Relaxed structures: WMoS4

A uniaxial stress strained a sheet of WMoS4 in its plane, at right angles to a shortest lattice vector. Positive strain is tensile. The atoms and the rest of the lattice relaxed, so that the only stress is the imposed one.

A sheet of WMoS4, -1.5% uniaxial strain in its plane, at right angles to a shortest lattice vector, relaxed in PBE (ABINIT):
6
Lattice="0 3.2013 0 -5.4449 0 0 0 0 16.1738" pbc="T T F"
S -0.452 0 6.514
S -3.175 1.601 6.514
Mo -2.278 0 8.087
W -4.99 1.601 8.087
S -0.452 0 9.659
S -3.175 1.601 9.66

A sheet of WMoS4, -0.75% uniaxial strain in its plane, at right angles to a shortest lattice vector, relaxed in PBE (ABINIT):
6
Lattice="0 3.1954 0 -5.4864 0 0 0 0 16.1738" pbc="T T F"
S -0.456 0 6.518
S -3.2 1.598 6.517
Mo -2.293 0 8.087
W -5.026 1.598 8.087
S -0.456 0 9.656
S -3.2 1.598 9.656

A sheet of WMoS4, +0.75% uniaxial strain in its plane, at right angles to a shortest lattice vector, relaxed in PBE (ABINIT):
6
Lattice="0 3.1844 0 -5.5693 0 0 0 0 16.1738" pbc="T T F"
S -0.464 0 6.524
S -3.251 1.592 6.523
Mo -2.325 0 8.087
W -5.097 1.592 8.087
S -0.464 0 9.65
S -3.251 1.592 9.65

A sheet of WMoS4, +1.5% uniaxial strain in its plane, at right angles to a shortest lattice vector, relaxed in PBE (ABINIT):
6
Lattice="0 3.1791 0 -5.6108 0 0 0 0 16.1738" pbc="T T F"
S -0.468 0 6.527
S -3.277 1.59 6.526
Mo -2.34 0 8.087
W -5.133 1.59 8.087
S -0.468 0 9.647
S -3.277 1.59 9.647

A sheet of WMoS4, +1.5% uniaxial strain in its plane, at right angles to a shortest lattice vector, other dimensions held, relaxed in PBE (ABINIT):
6
Lattice="0 3.1899 0 -5.6108 0 0 0 0 16.1738" pbc="T T F"
S -0.467 0 6.529
S -3.277 1.595 6.528
Mo -2.341 0 8.087
W -5.134 1.595 8.087
S -0.467 0 9.645
S -3.277 1.595 9.646
